Tetragonal Mn2PdFe9 from first principles

Mn2PdFe9 was derived from Co2PdNi9 (P4/mmm) by replacing Ni by Fe, then replacing Co by Mn.

Method
PBEsol: plane-wave DFT (VASP), gave the structure
SevenNet-l3i5: machine-learned potential, relaxed for itself
r2SCAN: meta-GGA DFT (VASP), at the PBEsol geometry
vdW-DF2: plane-wave DFT (VASP), at the PBEsol geometry

Computing times, on virtual CPUs of a shared Intel Xeon server
Method | k-points | One run
PBEsol (VASP) | 8×8×4 | not given
vdW-DF2 (VASP) | 8×8×4 | not given
r2SCAN (VASP) | 8×8×4 | not given
SevenNet-l3i5 | n/a | 1.2 s on 1 CPU
PBEsol+DMFT (w2dynamics) | 10×10×4 | 17 min on 16 CPUs
One run is the wall time to compute the 12-atom cell from scratch, at fixed geometry with those k-points, plus any analysis of its bands, orbitals and charges, which differs between methods. DMFT's k-points and times are for primitive cells, which can have fewer atoms, and one run covers its bands and all the iterations of its loop.

The formation energy's elemental references include antiferromagnetic fcc Mn. vdW-DF2 is the second nonlocal van der Waals functional, made for molecules. The density of states is a broadened average over interpolated bands, and can be 20% or more from the value at the Fermi level itself. The spins were started parallel, and another order may lie lower.

Properties
Property | Method and value
Formation energy (eV/atom) | PBEsol gives 0.097, SevenNet-l3i5 gives −0.021
Spin moment per atom (μB) | PBEsol gives 1.84, r2SCAN gives 2.26, vdW-DF2 gives 1.69
Volume per atom (Å³) | PBEsol gives 11.22, SevenNet-l3i5 gives 11.86
Bulk modulus (GPa) | SevenNet-l3i5 gives 160
Density of states within 0.4 eV of E_F (states/eV per atom) | PBEsol gives 1.23, r2SCAN gives 0.89, vdW-DF2 gives 1.29

It has no band gap in PBEsol, and the states at the Fermi level are mainly Fe d and Mn d. Dynamical mean-field theory (PBEsol+DMFT in w2dynamics; U = 6.6 eV and J = 0.82 eV on Fe d; U = 6 eV and J = 0.76 eV on Mn d; U = 5.1 eV and J = 0.7 eV on Pd d) describes the paramagnet at 600 K. Such results depend on U and J. The paramagnet is a bad metal, in which d electrons of Fe scatter too strongly to form quasiparticles, so it has no mass enhancement. It has unscreened d moments of up to 2.0 μB.

Stability
At 0 K, SevenNet-l3i5 finds no imaginary vibration in a supercell of 48 atoms. In PBEsol it is unstable against its elements.

Structure
The crystal is tetragonal (P4/mmm). Its primitive cell in POSCAR format:
Mn2PdFe9
1.0
3.9701 0 0
0 3.9701 0
0 0 8.5438
Mn Fe Pd
2 9 1
Direct
0 0 0.3402
0 0 0.6598
0.5 0.5 0
0 0.5 0.5
0.5 0 0.5
0.5 0.5 0.3386
0.5 0.5 0.6614
0 0.5 0.1813
0 0.5 0.8187
0.5 0 0.1813
0.5 0 0.8187
0 0 0